Relaxed structures: Zr2Ge3SiN8

In Zr2Ge3SiN8, one Si atom in 4 was replaced by Sn or Sb. All runs used one cell of 56 atoms, in which the atoms and the lattice relaxed.

Zr2Ge3SiN8 (R3m), relaxed in r2SCAN:
{"group": "R3m", "cell": {"a": 5.941, "c": 15.747}, "sites": [["Ge", "9b", 0.1701, 0.3402, 0.7058], ["N", "3a", 0, 0, 0.1044], ["N", "3a", 0, 0, 0.6556], ["N", "9b", 0.007, 0.5035, 0.1263], ["N", "9b", 0.0188, 0.5094, 0.6355], ["Si", "3a", 0, 0, 0.4711], ["Zr", "3a", 0, 0, 0.2436], ["Zr", "3a", 0, 0, 0.8722]]}

Zr2Ge3SiN8 (R3m), relaxed in PBEsol:
{"group": "R3m", "cell": {"a": 5.943, "c": 15.595}, "sites": [["Ge", "9b", 0.1698, 0.3396, 0.706], ["N", "3a", 0, 0, 0.1053], ["N", "3a", 0, 0, 0.652], ["N", "9b", 0.0058, 0.5029, 0.126], ["N", "9b", 0.019, 0.5095, 0.6352], ["Si", "3a", 0, 0, 0.4746], ["Zr", "3a", 0, 0, 0.2442], ["Zr", "3a", 0, 0, 0.8722]]}

Sn substituting for Si in Zr2Ge3SiN8 (R3m), 1 in 4, relaxed in r2SCAN:
{"group": "R3m", "cell": {"a": 12.051, "c": 15.104}, "sites": [["Ge", "9b", 0.0806, 0.1611, 0.0362], ["Ge", "9b", 0.1745, 0.0872, 0.7078], ["Ge", "18c", 0.0018, 0.2515, 0.3732], ["N", "3a", 0, 0, 0.1061], ["N", "3a", 0, 0, 0.6478], ["N", "9b", 0.0032, 0.5016, 0.6357], ["N", "9b", 0.0037, 0.5018, 0.1088], ["N", "9b", 0.086, 0.172, 0.7923], ["N", "9b", 0.0879, 0.1758, 0.3028], ["N", "9b", 0.1538, 0.0769, 0.9673], ["N", "9b", 0.1837, 0.0918, 0.4485], ["N", "18c", 0.0861, 0.4126, 0.7914], ["N", "18c", 0.0913, 0.4118, 0.3016], ["Si", "9b", 0.0007, 0.5004, 0.492], ["Sn", "3a", 0, 0, 0.4975], ["Zr", "3a", 0, 0, 0.2473], ["Zr", "3a", 0, 0, 0.8663], ["Zr", "9b", 0.0114, 0.5057, 0.8709], ["Zr", "9b", 0.1669, 0.3338, 0.5835]]}

Sn substituting for Si in Zr2Ge3SiN8 (R3m), 1 in 4, relaxed in PBEsol:
{"group": "R3m", "cell": {"a": 12.051, "c": 15.027}, "sites": [["Ge", "9b", 0.0807, 0.1614, 0.0365], ["Ge", "9b", 0.174, 0.087, 0.7083], ["Ge", "18c", 0.0018, 0.2519, 0.3731], ["N", "3a", 0, 0, 0.1068], ["N", "3a", 0, 0, 0.6477], ["N", "9b", 0.0028, 0.5014, 0.6335], ["N", "9b", 0.0038, 0.5019, 0.1092], ["N", "9b", 0.086, 0.172, 0.793], ["N", "9b", 0.0878, 0.1756, 0.3024], ["N", "9b", 0.154, 0.077, 0.9671], ["N", "9b", 0.1841, 0.0921, 0.4484], ["N", "18c", 0.0858, 0.4127, 0.7913], ["N", "18c", 0.0916, 0.4123, 0.3011], ["Si", "9b", 0.0005, 0.5003, 0.4943], ["Sn", "3a", 0, 0, 0.4972], ["Zr", "3a", 0, 0, 0.2475], ["Zr", "3a", 0, 0, 0.8659], ["Zr", "9b", 0.0118, 0.5059, 0.8708], ["Zr", "9b", 0.1668, 0.3337, 0.5837]]}

Sb substituting for Si in Zr2Ge3SiN8 (R3m), 1 in 4, spin-polarized, relaxed in r2SCAN:
{"group": "R3m", "cell": {"a": 11.973, "c": 15.601}, "sites": [["Ge", "9b", 0.081, 0.162, 0.0371], ["Ge", "9b", 0.1748, 0.0874, 0.7087], ["Ge", "18c", 0.0008, 0.25, 0.3718], ["N", "3a", 0, 0, 0.1046], ["N", "3a", 0, 0, 0.6666], ["N", "9b", 0.0033, 0.5016, 0.6466], ["N", "9b", 0.0039, 0.502, 0.1056], ["N", "9b", 0.0868, 0.1736, 0.7961], ["N", "9b", 0.0879, 0.1758, 0.3009], ["N", "9b", 0.1552, 0.0776, 0.9684], ["N", "9b", 0.1806, 0.0903, 0.4474], ["N", "18c", 0.086, 0.4151, 0.7918], ["N", "18c", 0.0909, 0.4139, 0.3017], ["Sb", "3a", 0, 0, 0.4968], ["Si", "9b", 0.1676, 0.3353, 0.8132], ["Zr", "3a", 0, 0, 0.2439], ["Zr", "3a", 0, 0, 0.8685], ["Zr", "9b", 0.0082, 0.5041, 0.8723], ["Zr", "9b", 0.1676, 0.3353, 0.5795]]}

Sb substituting for Si in Zr2Ge3SiN8 (R3m), 1 in 4, spin-polarized, relaxed in PBEsol:
{"group": "R3m", "cell": {"a": 12.03, "c": 15.181}, "sites": [["Ge", "9b", 0.0807, 0.1614, 0.0373], ["Ge", "9b", 0.1744, 0.0872, 0.711], ["Ge", "18c", 0.0019, 0.2526, 0.3706], ["N", "3a", 0, 0, 0.1071], ["N", "3a", 0, 0, 0.6662], ["N", "9b", 0.0016, 0.5008, 0.6338], ["N", "9b", 0.0051, 0.5026, 0.1077], ["N", "9b", 0.0878, 0.1756, 0.7985], ["N", "9b", 0.0886, 0.1773, 0.2997], ["N", "9b", 0.1542, 0.0771, 0.9682], ["N", "9b", 0.1824, 0.0912, 0.4439], ["N", "18c", 0.0857, 0.4142, 0.7913], ["N", "18c", 0.0928, 0.4149, 0.3012], ["Sb", "3a", 0, 0, 0.4948], ["Si", "9b", 0.168, 0.3359, 0.8281], ["Zr", "3a", 0, 0, 0.246], ["Zr", "3a", 0, 0, 0.8656], ["Zr", "9b", 0.0082, 0.5041, 0.8702], ["Zr", "9b", 0.1675, 0.335, 0.5822]]}
